Trigonal Mg7Nb4V2 from first principles

The starting structure is that of Nb6Zn7 (R-3m), with the Nb on one of its sites replaced by V, and Zn replaced by Mg.

Method
VASP relaxed the atoms and the lattice in PBE, with PBE PAW potentials (Mg, V_pv, Nb_pv), a 520 eV cutoff, Gaussian smearing of 0.1 eV and 6×6×6 k-points along the computed cell's own vectors. The spins are collinear and spin–orbit coupling is left out, so no moment has an orbital part. An atom's moment is the part within a sphere round it, so the atoms' moments needn't add up to the cell's.

Computing times, on virtual CPUs of a shared server
Method | k-points | Work | Runs | Total CPU time
PBE (VASP) | 6×6×6 | 1 cell of 13 atoms, relaxed | 6 | 9.3 h
A total includes any relaxation, mostly from another method's geometry, and further runs for band edges, spin states, other properties or references, whose cells and meshes can differ.

A machine-learned potential finds that the relaxed structure, once disturbed, distorts and gains about 65 meV per atom or more. The PBE formation energy is against the pure elements, each relaxed by the same method, and has no fitted corrections. In a test on known compounds, such values lay typically 0.05 eV per atom from measured enthalpies, and over 0.18 in one case of ten.

Structure
The crystal is trigonal (R-3m). Its 13-atom cell in fractional coordinates:
a, b, c = 5.325, 5.325, 10.251 Å; α, β, γ = 105.06°, 90°, 60°
Mg 0 0 0
Mg 0.9094 0.1813 0.7636
Mg 0.9094 0.6729 0.7636
Mg 0.4177 0.6729 0.7636
Mg 0.0906 0.8187 0.2364
Mg 0.0906 0.3271 0.2364
Mg 0.5823 0.3271 0.2364
V 0.5347 0.9305 0.3958
V 0.4653 0.0695 0.6042
Nb 0.8355 0.3291 0.4936
Nb 0.1645 0.6709 0.5064
Nb 0.6521 0.6958 0.0438
Nb 0.3479 0.3042 0.9562

Spin moments in μB, in the same order of atoms:
PBE: 0.00 0.00 0.00 0.00 0.00 0.00 0.00 0.00 0.00 0.00 0.00 0.00 0.00

Results
Property | Method and value
Net spin moment of the 13-atom cell | PBE gives 0.00 μB
Formation energy | PBE gives 0.439 eV/atom
Volume | PBE gives 18.48 Å³ per atom

In PBE the state given has no atom with a moment of 0.1 μB or more, and no gap or one of under 0.1 eV. Its spins started with sizes of 2.5 μB on V. The crystal was first relaxed from a start with parallel spins, and two other patterns of signs were then tried at that geometry. Both ended with much the same moments as the first. An order that wasn't tried may lie lower. The relaxation kept the symmetry of the atoms and their starting spins. Any distortions of under 0.02 Å were then averaged out.

As the formation energy is positive, the crystal is unstable against its elements in this method.